Relaxed structures: Ba2BiTaO6

In Ba2BiTaO6, one Ta atom in 4 was replaced by Sr, Y or La. All runs used one cell of 40 atoms, in which the atoms and the lattice relaxed.

Sr substituting for Ta in Ba2BiTaO6 (R-3), 1 in 4, spin-polarized, relaxed in r2SCAN:
{"group": "R-3", "cell": {"a": 12.236, "c": 14.84}, "sites": [["Ba", "6c", 0, 0, 0.254], ["Ba", "18f", 0.0085, 0.5052, 0.7504], ["Bi", "3a", 0, 0, 0], ["Bi", "9e", 0, 0.5, 0], ["O", "18f", 0.0037, 0.7275, 0.7669], ["O", "18f", 0.0225, 0.2353, 0.7475], ["O", "18f", 0.0458, 0.1749, 0.4106], ["O", "18f", 0.0799, 0.8978, 0.912], ["Sr", "3b", 0, 0, 0.5], ["Ta", "9d", 0, 0.5, 0.5]]}

Sr substituting for Ta in Ba2BiTaO6 (R-3), 1 in 4, spin-polarized, relaxed in PBEsol (doubtful):
{"group": "R-3", "cell": {"a": 12.165, "c": 14.732}, "sites": [["Ba", "6c", 0, 0, 0.2565], ["Ba", "18f", 0.008, 0.5046, 0.7506], ["Bi", "3a", 0, 0, 0], ["Bi", "9e", 0, 0.5, 0], ["O", "18f", 0.0029, 0.7245, 0.7671], ["O", "18f", 0.0221, 0.2323, 0.7472], ["O", "18f", 0.0433, 0.1731, 0.4104], ["O", "18f", 0.0774, 0.8944, 0.9129], ["Sr", "3b", 0, 0, 0.5], ["Ta", "9d", 0, 0.5, 0.5]]}

Sr substituting for Ta in Ba2BiTaO6 (R-3), 1 in 4, spin-polarized, relaxed in r2SCAN+D3(BJ)-ATM:
{"group": "R-3", "cell": {"a": 12.209, "c": 14.795}, "sites": [["Ba", "6c", 0, 0, 0.2541], ["Ba", "18f", 0.0085, 0.5052, 0.7505], ["Bi", "3a", 0, 0, 0], ["Bi", "9e", 0, 0.5, 0], ["O", "18f", 0.0036, 0.7272, 0.7667], ["O", "18f", 0.0224, 0.2349, 0.7474], ["O", "18f", 0.0455, 0.1748, 0.4108], ["O", "18f", 0.0795, 0.8975, 0.9121], ["Sr", "3b", 0, 0, 0.5], ["Ta", "9d", 0, 0.5, 0.5]]}

Y substituting for Ta in Ba2BiTaO6 (R-3), 1 in 4, spin-polarized, relaxed in r2SCAN:
{"group": "R-3", "cell": {"a": 12.202, "c": 14.793}, "sites": [["Ba", "6c", 0, 0, 0.2531], ["Ba", "18f", 0.0048, 0.5023, 0.75], ["Bi", "3a", 0, 0, 0], ["Bi", "9e", 0, 0.5, 0], ["O", "18f", 0.0069, 0.7285, 0.7632], ["O", "18f", 0.02, 0.2345, 0.7498], ["O", "18f", 0.0481, 0.1662, 0.4149], ["O", "18f", 0.0752, 0.8933, 0.9117], ["Ta", "9d", 0, 0.5, 0.5], ["Y", "3b", 0, 0, 0.5]]}

Y substituting for Ta in Ba2BiTaO6 (R-3), 1 in 4, spin-polarized, relaxed in PBEsol (doubtful):
{"group": "R-3", "cell": {"a": 12.144, "c": 14.68}, "sites": [["Ba", "6c", 0, 0, 0.2548], ["Ba", "18f", 0.0047, 0.502, 0.7501], ["Bi", "3a", 0, 0, 0], ["Bi", "9e", 0, 0.5, 0], ["O", "18f", 0.0068, 0.7257, 0.7629], ["O", "18f", 0.0193, 0.231, 0.75], ["O", "18f", 0.0442, 0.1654, 0.4146], ["O", "18f", 0.0716, 0.8889, 0.9125], ["Ta", "9d", 0, 0.5, 0.5], ["Y", "3b", 0, 0, 0.5]]}

Y substituting for Ta in Ba2BiTaO6 (R-3), 1 in 4, spin-polarized, relaxed in r2SCAN+D3(BJ)-ATM:
{"group": "R-3", "cell": {"a": 12.176, "c": 14.749}, "sites": [["Ba", "6c", 0, 0, 0.2531], ["Ba", "18f", 0.0048, 0.5023, 0.7501], ["Bi", "3a", 0, 0, 0], ["Bi", "9e", 0, 0.5, 0], ["O", "18f", 0.0068, 0.7282, 0.7631], ["O", "18f", 0.0199, 0.2341, 0.7497], ["O", "18f", 0.0477, 0.1662, 0.4149], ["O", "18f", 0.0746, 0.8928, 0.9117], ["Ta", "9d", 0, 0.5, 0.5], ["Y", "3b", 0, 0, 0.5]]}

La substituting for Ta in Ba2BiTaO6 (R-3), 1 in 4, spin-polarized, relaxed in r2SCAN:
{"group": "R-3", "cell": {"a": 12.269, "c": 14.891}, "sites": [["Ba", "6c", 0, 0, 0.2516], ["Ba", "18f", 0.0113, 0.5071, 0.7496], ["Bi", "3a", 0, 0, 0], ["Bi", "9e", 0, 0.5, 0], ["La", "3b", 0, 0, 0.5], ["O", "18f", 0.0033, 0.7263, 0.7688], ["O", "18f", 0.0247, 0.2355, 0.7468], ["O", "18f", 0.0407, 0.1701, 0.4114], ["O", "18f", 0.0809, 0.8992, 0.9121], ["Ta", "9d", 0, 0.5, 0.5]]}

La substituting for Ta in Ba2BiTaO6 (R-3), 1 in 4, spin-polarized, relaxed in PBEsol:
{"group": "R-3", "cell": {"a": 12.204, "c": 14.788}, "sites": [["Ba", "6c", 0, 0, 0.2534], ["Ba", "18f", 0.0119, 0.5076, 0.7497], ["Bi", "3a", 0, 0, 0], ["Bi", "9e", 0, 0.5, 0], ["La", "3b", 0, 0, 0.5], ["O", "18f", 0.0021, 0.7233, 0.7696], ["O", "18f", 0.0249, 0.2328, 0.7462], ["O", "18f", 0.0369, 0.1688, 0.411], ["O", "18f", 0.0795, 0.8969, 0.913], ["Ta", "9d", 0, 0.5, 0.5]]}

La substituting for Ta in Ba2BiTaO6 (R-3), 1 in 4, spin-polarized, relaxed in r2SCAN+D3(BJ)-ATM:
{"group": "R-3", "cell": {"a": 12.243, "c": 14.848}, "sites": [["Ba", "6c", 0, 0, 0.2517], ["Ba", "18f", 0.0114, 0.5073, 0.7497], ["Bi", "3a", 0, 0, 0], ["Bi", "9e", 0, 0.5, 0], ["La", "3b", 0, 0, 0.5], ["O", "18f", 0.003, 0.726, 0.7688], ["O", "18f", 0.0246, 0.2353, 0.7466], ["O", "18f", 0.0402, 0.1701, 0.4114], ["O", "18f", 0.0809, 0.8992, 0.9121], ["Ta", "9d", 0, 0.5, 0.5]]}
